AgAuSn4 (P4/mmm)

AgAuSn4 was modelled from PtAuSn4 (P4/mmm) by replacing Pt by Ag.

Structure relaxed by r2SCAN in our DFT code. Relaxed separately: the hybrid HSE06 (our DFT code).

Computing times, on virtual CPUs of a shared AMD EPYC server
Method | k-points | One run
r2SCAN (our DFT code) | 8×8×6 | 57 s on 1 CPU
r2SCAN+SOC (our DFT code) | 8×8×6 | 68 s on 2 CPUs
HSE06 (our DFT code) | 7×7×5 | 44 s on 6 CPUs
One run is the wall time to compute the 6-atom cell from scratch, at fixed geometry with those k-points, plus any analysis of its bands, orbitals and charges, which differs between methods.

The plasma energy is the unscreened one, from the bands' slopes on the Fermi surface, which was sampled on a fine grid of its own, and not on the k-mesh. It is not the plasmon's energy, which is shifted by transitions between bands. Among metals that have been measured, Drude fits to optical data mostly come within 10% of such values for simple and noble metals. They are up to about 40% lower for transition metals and their compounds, and lower still for strongly correlated ones. The mean over directions is a root mean square. Spin-orbit coupling can matter with Au: in tests on metals with 5d elements, it lowered the plasma energy by 5% typically and 17% at most. The product ρλ of resistivity and mean free path follows from the Fermi surface alone, which was sampled on a fine grid of its own, and not on the k-mesh. It assumes one mean free path λ for all electrons, and gives neither ρ nor λ by itself. The smaller it is, the less resistivity a thin film's or wire's surfaces add. As a guide to real films it is rough: among metals that have been measured, fits to resistivity against thickness match it for some, and are larger for most, at times tenfold. The mean over directions is a harmonic one. Spin-orbit coupling can matter with Au: in tests on W and Pt, it raised ρλ by 10 to 25%. HSE06 tends to make a metal's bands too wide and its moments too large, so a GGA is often nearer to measurement.

The crystal is tetragonal (P4/mmm). Its primitive cell in extended XYZ format, in Å:
6
Lattice="4.7496 0 0 0 4.7496 0 0 0 6.7728" pbc="T T T"
Sn 0 2.375 1.711
Sn 0 2.375 5.062
Sn 2.375 0 1.711
Sn 2.375 0 5.062
Ag 0 0 0
Au 2.375 2.375 3.386

At 0 K, HSE06 finds no imaginary vibration at the zone centre. In r2SCAN it is unstable against its elements.

Property | r2SCAN | HSE06
Formation energy (eV/atom) | 0.051 | 0.032
Volume per atom (Å³) | 25.46 | 25.47
Drude plasma energy (mean over directions), in eV | 7.55 | n/a
Resistivity times mean free path, ρλ (mean over directions), in 10⁻¹⁶ Ω m² | 9.5 | n/a

It has no band gap in r2SCAN. It has none in HSE06 either. GAM in the program VASP disagrees on the volume per atom, giving 27.92 Å³.